ReSSe (P3m1)

ReSSe was modelled from WSSe (P3m1; itself made from WSe2 by substitution) by replacing W by Re.

Structure relaxed by PBE+D3(BJ) in a DFT program. Relaxed separately: r2SCAN+rVV10.

Computing times, on virtual CPUs of a shared Intel Xeon (Granite Rapids) server
Method | k-points | One run
PBE+D3(BJ) | 11×11×1 | 2.1 min on 1 CPU
r2SCAN+rVV10 | 11×11×1 | 53 s on 1 CPU
One run is the wall time to compute the 12-atom cell from scratch, at fixed geometry with those k-points, plus any analysis of its bands, orbitals and charges, which differs between methods.

A machine-learned potential finds that this structure, once disturbed, distorts and gains at least 55 meV per atom. The density of states is a broadened average over interpolated bands, and can be 20% or more from the value at the Fermi level itself. The formation energy's elemental references include the S8 molecule.

The crystal is trigonal (P3m1). Its primitive cell in extended XYZ format, in Å:
12
Lattice="1.5704 -2.7201 0 1.5704 2.7201 0 0 0 24.9669" pbc="T T T"
S 1.57 0.907 4.704
S 1.57 -0.907 7.626
S 1.57 -0.907 23.467
S 1.57 -0.907 20.321
Se 1.57 -0.907 10.979
Se 1.57 0.907 1.354
Se 1.57 0.907 17.477
Se 1.57 0.907 13.942
Re 1.57 0.907 9.134
Re 1.57 -0.907 3.195
Re 1.57 0.907 21.895
Re 1.57 -0.907 15.707

Property | Method and value
Formation energy (eV/atom) | PBE+D3(BJ) gives −0.258, r2SCAN+rVV10 gives −0.267
Volume per atom (Å³) | PBE+D3(BJ) gives 17.78, r2SCAN+rVV10 gives 19.11
Bulk modulus (GPa) | PBE+D3(BJ) gives 49
Density of states within 0.4 eV of E_F (states/eV per atom) | PBE+D3(BJ) gives 0.69, r2SCAN+rVV10 gives 0.81
Shear modulus (GPa) | PBE+D3(BJ) gives 35

It has no band gap in PBE+D3(BJ), and the states at the Fermi level are mainly Re d.